Relaxed structures: WSe2

Hydrostatic pressure was applied to WSe2. The atoms and the lattice relaxed at each pressure.

WSe2 (P63/mmc), at 1.5 GPa, relaxed in PBE+D3(BJ) (VASP):
{"group": "P6_3/mmc", "cell": {"a": 3.264, "c": 12.581}, "sites": [["Se", "4f", "1/3", "2/3", 0.6158], ["W", "2c", "1/3", "2/3", 0.25]]}

WSe2 (P63/mmc), at 3 GPa, relaxed in PBE+D3(BJ) (VASP):
{"group": "P6_3/mmc", "cell": {"a": 3.249, "c": 12.43}, "sites": [["Se", "4f", "1/3", "2/3", 0.614], ["W", "2c", "1/3", "2/3", 0.25]]}

WSe2 (P63/mmc), at 6 GPa, relaxed in PBE+D3(BJ) (VASP):
{"group": "P6_3/mmc", "cell": {"a": 3.222, "c": 12.214}, "sites": [["Se", "4f", "1/3", "2/3", 0.6113], ["W", "2c", "1/3", "2/3", 0.25]]}
